Relaxed structures: InSe2

One point defect at a time was put into a sheet of InSe2: Se vacancy (next to 3 In); In vacancy; Se-on-In antisite. The perfect cell has 24 atoms. Its lattice was held, and the atoms relaxed.

A sheet of InSe2, relaxed in r2SCAN:
24
Lattice="7.8522 0 0 -3.9261 7.3143 0 0 0 21.1694" pbc="T T F"
Se 0 2.364 6.546
Se 3.926 2.364 6.546
Se -1.963 6.022 6.546
Se 1.963 6.022 6.546
In 0 0.034 7.829
In 3.926 0.034 7.829
In -1.963 3.691 7.829
In 1.963 3.691 7.829
Se 1.963 1.06 9.545
Se 5.889 1.06 9.545
Se 0 4.717 9.545
Se 3.926 4.717 9.545
Se 0 3.605 11.625
Se 3.926 3.605 11.625
Se -1.963 7.263 11.625
Se 1.963 7.263 11.625
In 0 0.975 13.34
In 3.926 0.975 13.34
In -1.963 4.632 13.34
In 1.963 4.632 13.34
Se 1.963 2.301 14.624
Se 5.889 2.301 14.624
Se 0 5.958 14.624
Se 3.926 5.958 14.624

A sheet of InSe2, relaxed in PBEsol:
24
Lattice="7.7869 0 0 -3.8935 7.2613 0 0 0 21.1694" pbc="T T F"
Se 0 2.401 6.581
Se 3.893 2.401 6.581
Se -1.947 6.032 6.581
Se 1.947 6.032 6.581
In 0 0.095 7.875
In 3.893 0.095 7.875
In -1.947 3.725 7.875
In 1.947 3.725 7.875
Se 1.947 1.12 9.578
Se 5.84 1.12 9.578
Se 0 4.751 9.578
Se 3.893 4.751 9.578
Se 0 3.512 11.591
Se 3.893 3.512 11.591
Se -1.947 7.142 11.591
Se 1.947 7.142 11.591
In 0 0.906 13.294
In 3.893 0.906 13.294
In -1.947 4.537 13.294
In 1.947 4.537 13.294
Se 1.947 2.231 14.588
Se 5.84 2.231 14.588
Se 0 5.861 14.588
Se 3.893 5.861 14.588

A sheet of InSe2, relaxed in r2SCAN+D3(BJ)-ATM:
24
Lattice="7.8194 0 0 -3.9097 7.2731 0 0 0 21.1694" pbc="T T F"
Se 0 2.346 6.55
Se 3.91 2.346 6.55
Se -1.955 5.983 6.55
Se 1.955 5.983 6.55
In 0 0.027 7.84
In 3.91 0.027 7.84
In -1.955 3.664 7.84
In 1.955 3.664 7.84
Se 1.955 1.06 9.549
Se 5.865 1.06 9.549
Se 0 4.697 9.549
Se 3.91 4.697 9.549
Se 0 3.579 11.621
Se 3.91 3.579 11.621
Se -1.955 7.215 11.621
Se 1.955 7.215 11.621
In 0 0.975 13.329
In 3.91 0.975 13.329
In -1.955 4.612 13.329
In 1.955 4.612 13.329
Se 1.955 2.293 14.62
Se 5.865 2.293 14.62
Se 0 5.93 14.62
Se 3.91 5.93 14.62

A neutral Se vacancy (next to 3 In) in a sheet of InSe2, 24-atom cell, spin-polarized, relaxed in r2SCAN:
23
Lattice="7.8522 0 0 -3.9261 7.3143 0 0 0 21.1694" pbc="T T F"
Se 3.926 2.5 6.302
Se -1.968 5.937 6.551
Se 1.968 5.937 6.551
In 3.926 0.174 7.638
In 2.104 3.643 8.007
In 5.748 3.643 8.007
In 3.926 7.117 8.01
Se 1.93 1.218 9.257
Se 5.922 1.218 9.257
Se 0 4.683 9.454
Se 3.926 4.772 9.639
Se 0 3.593 11.532
Se 3.926 3.599 11.693
Se -1.955 7.132 11.757
Se 1.955 7.132 11.757
In -1.965 4.762 13.332
In 1.965 4.762 13.332
In 0 0.868 13.4
In 3.926 0.872 13.417
Se 1.958 2.348 14.542
Se 5.895 2.348 14.542
Se 0 5.891 14.776
Se 3.926 5.915 14.796

A neutral Se vacancy (next to 3 In) in a sheet of InSe2, 24-atom cell, spin-polarized, relaxed in PBEsol (doubtful):
23
Lattice="7.7869 0 0 -3.8935 7.2613 0 0 0 21.1694" pbc="T T F"
Se 3.893 2.555 6.328
Se -1.947 6.016 6.657
Se 1.947 6.016 6.657
In 3.893 0.31 7.77
In 2.088 3.697 8.019
In 5.699 3.697 8.019
In 3.893 7.201 8.114
Se 1.907 1.351 9.378
Se 5.88 1.351 9.378
Se 0 4.754 9.54
Se 3.893 4.814 9.69
Se 0 3.479 11.48
Se -1.911 6.908 11.649
Se 1.911 6.908 11.649
Se 3.893 3.494 11.657
In 0 0.709 13.242
In 3.893 0.725 13.308
In -1.951 4.684 13.316
In 1.951 4.684 13.316
Se 1.926 2.229 14.4
Se 5.861 2.229 14.4
Se 0 5.781 14.794
Se 3.893 5.816 14.792

A neutral Se vacancy (next to 3 In) in a sheet of InSe2, 24-atom cell, spin-polarized, relaxed in r2SCAN+D3(BJ)-ATM:
23
Lattice="7.8194 0 0 -3.9097 7.2731 0 0 0 21.1694" pbc="T T F"
Se 3.91 2.499 6.313
Se -1.959 5.93 6.565
Se 1.959 5.93 6.565
In 3.91 0.193 7.672
In 2.093 3.643 8.013
In 5.726 3.643 8.013
In 3.91 7.111 8.024
Se 1.921 1.238 9.286
Se 5.898 1.238 9.286
Se 0 4.682 9.471
Se 3.91 4.767 9.65
Se 0 3.554 11.523
Se 3.91 3.556 11.679
Se -1.943 7.065 11.733
Se 1.943 7.065 11.733
In -1.957 4.715 13.321
In 1.957 4.715 13.321
In 0 0.839 13.372
In 3.91 0.844 13.397
Se 1.948 2.312 14.527
Se 5.872 2.312 14.527
Se 0 5.84 14.772
Se 3.91 5.865 14.787

A neutral In vacancy in a sheet of InSe2, 24-atom cell, relaxed in r2SCAN:
23
Lattice="7.8522 0 0 -3.9261 7.3143 0 0 0 21.1694" pbc="T T F"
Se 3.926 2.796 6.45
Se 0 2.572 6.871
Se -2.16 6.521 6.944
Se 2.16 6.521 6.944
In 3.926 0.501 7.687
In -1.913 4.038 7.812
In 1.913 4.038 7.812
Se 1.689 0.949 9.468
Se 6.164 0.949 9.468
Se 3.926 4.746 9.641
Se 0 4.967 9.738
Se 0 3.435 11.502
Se 3.926 3.368 11.542
Se -1.966 7.141 11.465
Se 1.966 7.141 11.465
In 0 0.653 13.322
In 3.926 0.719 13.271
In -1.964 4.333 13.281
In 1.964 4.333 13.281
Se 0 5.697 14.533
Se 1.958 2 14.572
Se 5.894 2 14.572
Se 3.926 5.648 14.589

A neutral In vacancy in a sheet of InSe2, 24-atom cell, relaxed in PBEsol:
23
Lattice="7.7869 0 0 -3.8935 7.2613 0 0 0 21.1694" pbc="T T F"
Se 3.893 2.842 6.494
Se -2.163 6.576 7.026
Se 2.163 6.576 7.026
Se 0 2.499 7.167
In 3.893 0.592 7.827
In -1.928 4.114 7.856
In 1.928 4.114 7.856
Se 1.631 1.107 9.541
Se 6.156 1.107 9.541
Se 3.893 4.852 9.681
Se 0 5.064 9.778
Se 0 3.333 11.342
Se 3.893 3.245 11.401
Se -1.94 7.02 11.424
Se 1.94 7.02 11.424
In 3.893 0.611 13.241
In -1.971 4.195 13.169
In 1.971 4.195 13.169
In 0 0.546 13.276
Se 0 5.518 14.428
Se 1.94 1.913 14.52
Se 5.846 1.913 14.52
Se 3.893 5.496 14.525

A neutral In vacancy in a sheet of InSe2, 24-atom cell, relaxed in r2SCAN+D3(BJ)-ATM:
23
Lattice="7.8194 0 0 -3.9097 7.2731 0 0 0 21.1694" pbc="T T F"
Se 3.91 2.779 6.456
Se 0 2.537 6.906
Se -2.157 6.49 6.952
Se 2.157 6.49 6.952
In 3.91 0.503 7.718
In -1.91 4.016 7.825
In 1.91 4.016 7.825
Se 1.674 0.959 9.475
Se 6.146 0.959 9.475
Se 3.91 4.735 9.646
Se 0 4.953 9.739
Se 3.91 3.336 11.527
Se 0 3.408 11.485
Se -1.958 7.09 11.462
Se 1.958 7.09 11.462
In 0 0.648 13.309
In 3.91 0.712 13.261
In -1.958 4.308 13.263
In 1.958 4.308 13.263
Se 0 5.658 14.524
Se 1.95 1.989 14.564
Se 5.87 1.989 14.564
Se 3.91 5.612 14.58

A neutral Se-on-In antisite in a sheet of InSe2, 24-atom cell, relaxed in r2SCAN:
24
Lattice="7.8522 0 0 -3.9261 7.3143 0 0 0 21.1694" pbc="T T F"
Se -1.989 5.997 6.495
Se 1.989 5.997 6.495
Se 3.926 2.361 6.564
Se 0 2.506 6.565
Se 3.926 7.039 7.742
In 3.926 0.071 7.901
In 1.971 3.662 7.902
In 5.881 3.662 7.902
Se 1.909 1.036 9.494
Se 5.944 1.036 9.494
Se 0 4.759 9.556
Se 3.926 4.759 9.586
Se 0 3.639 11.633
Se -1.954 7.294 11.595
Se 1.954 7.294 11.595
Se 3.926 3.553 11.665
In 0 0.979 13.319
In 3.926 1.049 13.317
In -1.966 4.635 13.36
In 1.966 4.635 13.36
Se 1.939 2.305 14.643
Se 5.913 2.305 14.643
Se 0 6.013 14.588
Se 3.926 5.97 14.621

A neutral Se-on-In antisite in a sheet of InSe2, 24-atom cell, relaxed in PBEsol:
24
Lattice="7.7869 0 0 -3.8935 7.2613 0 0 0 21.1694" pbc="T T F"
Se -1.921 6.148 6.506
Se 1.921 6.148 6.506
Se 3.893 2.553 6.62
Se 0 2.534 6.721
In 3.893 0.256 7.885
In -1.93 3.873 7.9
In 1.93 3.873 7.9
Se 3.893 7.056 7.928
Se 1.834 1.101 9.574
Se 5.953 1.101 9.574
Se 3.893 4.976 9.57
Se 0 4.866 9.679
Se 0 3.417 11.526
Se 3.893 3.343 11.608
Se -1.917 7.101 11.55
Se 1.917 7.101 11.55
In 0 0.762 13.314
In 3.893 1.028 13.256
In -1.967 4.398 13.279
In 1.967 4.398 13.279
Se 0 5.855 14.405
Se 1.875 2.136 14.65
Se 5.912 2.136 14.65
Se 3.893 5.729 14.602

A neutral Se-on-In antisite in a sheet of InSe2, 24-atom cell, relaxed in r2SCAN+D3(BJ)-ATM:
24
Lattice="7.8194 0 0 -3.9097 7.2731 0 0 0 21.1694" pbc="T T F"
Se -1.977 5.99 6.501
Se 1.977 5.99 6.501
Se 3.91 2.376 6.572
Se 0 2.488 6.584
Se 3.91 7.026 7.778
In 3.91 0.09 7.9
In -1.962 3.671 7.912
In 1.962 3.671 7.912
Se 1.9 1.047 9.506
Se 5.92 1.047 9.506
Se 0 4.752 9.569
Se 3.91 4.765 9.594
Se 3.91 3.509 11.65
Se 0 3.589 11.618
Se -1.945 7.23 11.586
Se 1.945 7.23 11.586
In 0 0.95 13.311
In 3.91 1.028 13.307
In -1.96 4.586 13.341
In 1.96 4.586 13.341
Se 1.929 2.273 14.637
Se 5.89 2.273 14.637
Se 3.91 5.913 14.615
Se 0 5.958 14.572
